Relaxed structures: MoGeSi

In MoGeSi, one Ge atom in 9 was replaced by Ga or Sb. All runs used one cell of 27 atoms, in which the atoms and the lattice relaxed.

Ga substituting for Ge in MoGeSi (I4mm), 1 in 9, relaxed in PBEsol (GPAW):
{"group": "I4mm", "cell": {"a": 9.723, "c": 8.046}, "sites": [["Ga", "2a", 0, 0, 0.6663], ["Ge", "8c", 0.1665, 0.1665, 0.1679], ["Ge", "8d", 0, 0.3318, 0.6687], ["Mo", "2a", 0, 0, 0.3337], ["Mo", "8c", 0.1684, 0.1684, 0.8386], ["Mo", "8d", 0, 0.3339, 0.3365], ["Si", "2a", 0, 0, 0.99], ["Si", "8c", 0.1657, 0.1657, 0.4952], ["Si", "8d", 0, 0.3338, 0.9956]]}

Sb substituting for Ge in MoGeSi (I4mm), 1 in 9, relaxed in PBEsol (GPAW):
{"group": "I4mm", "cell": {"a": 9.79, "c": 8.083}, "sites": [["Ge", "8c", 0.1669, 0.1669, 0.1686], ["Ge", "8d", 0, 0.3347, 0.6687], ["Mo", "2a", 0, 0, 0.3325], ["Mo", "8c", 0.1676, 0.1676, 0.8392], ["Mo", "8d", 0, 0.3336, 0.3374], ["Sb", "2a", 0, 0, 0.6656], ["Si", "2a", 0, 0, 0.003], ["Si", "8c", 0.1705, 0.1705, 0.4906], ["Si", "8d", 0, 0.3339, 0.9952]]}
